Relaxed structures: ZnGeSe3

In ZnGeSe3, a fraction x of the Ge atoms was replaced by Si. Every composition used one cell of 10 atoms with 2 of these sites, and the atoms and the lattice relaxed.

ZnGeSe3 (R-3), relaxed in r2SCAN+D3(BJ):
{"group": "R-3", "cell": {"a": 6.43, "c": 18.773}, "sites": [["Ge", "6c", 0, 0, 0.3345], ["Se", "18f", 0.0047, 0.371, 0.9177], ["Zn", "6c", 0, 0, 0.0815]]}

ZnGeSe3 (R-3), relaxed in rVV10:
{"group": "R-3", "cell": {"a": 6.586, "c": 18.924}, "sites": [["Ge", "6c", 0, 0, 0.3346], ["Se", "18f", 0.0056, 0.3706, 0.9154], ["Zn", "6c", 0, 0, 0.0829]]}

ZnGeSe3 (R-3), relaxed in HSE06+D3(BJ):
{"group": "R-3", "cell": {"a": 6.384, "c": 18.054}, "sites": [["Ge", "6c", 0, 0, 0.3362], ["Se", "18f", 0.0085, 0.6327, 0.9157], ["Zn", "6c", 0, 0, 0.0892]]}

Zn2SiGeSe6 (R3), relaxed in rVV10:
{"group": "R3", "cell": {"a": 6.504, "c": 18.907}, "sites": [["Ge", "3a", 0, 0, 0.3345], ["Se", "9b", 0.0436, 0.7023, 0.2512], ["Se", "9b", 0.0468, 0.3504, 0.4159], ["Si", "3a", 0, 0, 0.6659], ["Zn", "3a", 0, 0, 0.0816], ["Zn", "3a", 0, 0, 0.9166]]}

Zn2SiGeSe6 (R3), relaxed in HSE06+D3(BJ):
{"group": "R3", "cell": {"a": 6.317, "c": 17.945}, "sites": [["Ge", "3a", 0, 0, 0.3364], ["Se", "9b", 0.0438, 0.7075, 0.2514], ["Se", "9b", 0.0495, 0.3508, 0.4169], ["Si", "3a", 0, 0, 0.6651], ["Zn", "3a", 0, 0, 0.087], ["Zn", "3a", 0, 0, 0.9065]]}

ZnSiSe3 (R-3), relaxed in rVV10:
{"group": "R-3", "cell": {"a": 6.42, "c": 18.875}, "sites": [["Se", "18f", 0.0038, 0.3786, 0.9197], ["Si", "6c", 0, 0, 0.3341], ["Zn", "6c", 0, 0, 0.0825]]}

ZnSiSe3 (R-3), relaxed in HSE06+D3(BJ):
{"group": "R-3", "cell": {"a": 6.247, "c": 17.882}, "sites": [["Se", "18f", 0.0064, 0.625, 0.9188], ["Si", "6c", 0, 0, 0.3353], ["Zn", "6c", 0, 0, 0.0909]]}
